Computed properties of Mg4IrNiIn2 (P-6m2)

The starting structure is a calculated one from the Open Quantum Materials Database.

How was it computed?
r2SCAN: meta-GGA DFT (our DFT code), gave the structure
PBEsol: plane-wave DFT (our DFT code), relaxed for itself
SevenNet-0: machine-learned potential, relaxed for itself
HISS: hybrid DFT (our DFT code), relaxed for itself

Computing times, on virtual CPUs of a shared AMD EPYC server
Method | k-points | One run
r2SCAN (our DFT code) | 9×9×4 | 78 s on 1 CPU
r2SCAN (VASP) | 9×9×4 | not given
PBEsol (our DFT code) | 9×9×4 | 60 s on 1 CPU
r2SCAN+rVV10 (our DFT code) | 9×9×4 | 2.6 min on 1 CPU
HISS (our DFT code) | 9×9×4 | 80 s on 8 CPUs
HSE06 (our DFT code) | 9×9×4 | 73 s on 8 CPUs
SevenNet-0 | n/a | under 1 s on 1 CPU
PBEsol+DMFT (w2dynamics) | 8×8×4 | not given
One run is the wall time to compute the 8-atom cell from scratch, at fixed geometry with those k-points, plus any analysis of its bands, orbitals and charges, which differs between methods. DMFT's k-points and times are for primitive cells, which can have fewer atoms, and one run covers its bands and all the iterations of its loop.

The properties listed below are for a state with no moment on Ni. HISS tends to make a metal's bands too wide and its moments too large, so a GGA is often nearer to measurement. HISS is a doubly range-separated hybrid on PBE, with exact exchange only at middle range. The density of states is a broadened average over interpolated bands, and can be 20% or more from the value at the Fermi level itself.

Where are the atoms?
The crystal is hexagonal (P-6m2). Its primitive cell in extended XYZ format, in Å:
8
Lattice="2.2843 -3.9565 0 2.2843 3.9565 0 0 0 8.3482" pbc="T T T"
Mg 0 0 2.735
Mg 0 0 5.613
Mg 2.284 -1.319 1.445
Mg 2.284 -1.319 6.903
Ni 0 0 0
In 2.284 1.319 0
In 2.284 1.319 4.174
Ir 2.284 -1.319 4.174

What does the calculation predict?
Method | Formation energy (eV/atom) | Bulk modulus (GPa) | Density of states within 0.4 eV of E_F (states/eV per atom) | Shear modulus (GPa)
r2SCAN | −0.264 | n/a | 0.48 | n/a
PBEsol | −0.225 | 83 | 0.49 | 29
SevenNet-0 | −0.256 | 87 | n/a | 26
HISS | n/a | n/a | 0.39 | n/a

What is known of its stability?
At 0 K, PBEsol finds no imaginary vibration at the zone centre.